Crystal record: Sn5Si10C (P3m1)

The starting structure is that of Si (P6_3/mmc), with 1/16 of the Si replaced by C and 5/16 of the Si replaced by Sn in one ordered arrangement.

How was it computed?
VASP relaxed the cell in r2SCAN, with PBE PAW potentials (C, Si, Sn_d), a 520 eV cutoff, Gaussian smearing of 0.1 eV. A copy was also relaxed with PBEsol (GPAW) and the machine-learned potential MACE-MPA-0.

Computing times, on virtual CPUs of a shared Intel Xeon server
Method | k-points | One run
r2SCAN (VASP) | 9×9×1 | not given
r2SCAN (GPAW) | 9×9×1 | 12 min on 8 CPUs
PBEsol (GPAW) | 9×9×1 | 2.4 min on 8 CPUs
SCAN (VASP) | 9×9×1 | not given
HSE06 (VASP) | 8×8×1 | not given
HSEsol (VASP) | 8×8×1 | not given
MACE-MPA-0 | n/a | under 1 s on 1 CPU
One run is the wall time to compute the 16-atom cell from scratch, at fixed geometry with those k-points, plus any analysis of its bands, orbitals and charges, which differs between methods. HSE06 (VASP) takes its exact exchange from every second k-point along each axis. HSEsol (VASP) takes its exact exchange from every second k-point along each axis.

A machine-learned potential finds that this structure, once disturbed, distorts and gains at least 9 meV per atom. The formation energy's elemental references include diamond-cubic C. The density of states is a broadened average over interpolated bands, and can be 20% or more from the value at the Fermi level itself.

Where are the atoms?
The crystal is trigonal (P3m1). Its primitive cell in extended XYZ format, in Å:
16
Lattice="3.9688 0 0 -1.9844 3.437 0 0 0 26.7426" pbc="T T T"
C 0 2.291 9.279
Si 1.984 1.146 4.183
Si 0 2.291 3.454
Si 1.984 1.146 6.555
Si 0 2.291 7.357
Si 1.984 1.146 12.541
Si 0 2.291 16.142
Si 1.984 1.146 19.767
Si 0 2.291 20.496
Si 1.984 1.146 23.595
Si 0 2.291 22.875
Sn 0 2.291 0.87
Sn 1.984 1.146 9.929
Sn 0 2.291 13.559
Sn 1.984 1.146 17.161
Sn 1.984 1.146 26.177

What does the calculation predict?
Property | r2SCAN | PBEsol | MACE-MPA-0
Formation energy (eV/atom) | 0.283 | 0.262 | 0.241
Volume per atom (Å³) | 22.80 | 22.53 | 23.29
Bulk modulus (GPa) | n/a | n/a | 64
Density of states within 0.4 eV of E_F (states/eV per atom) | 0.14 | 0.19 | n/a

It has no band gap in r2SCAN. It has none in HSE06 or HSEsol either.

What is known of its stability?
At 0 K, MACE-MPA-0 finds no imaginary vibration in a supercell of 64 atoms. In r2SCAN it is unstable against its elements.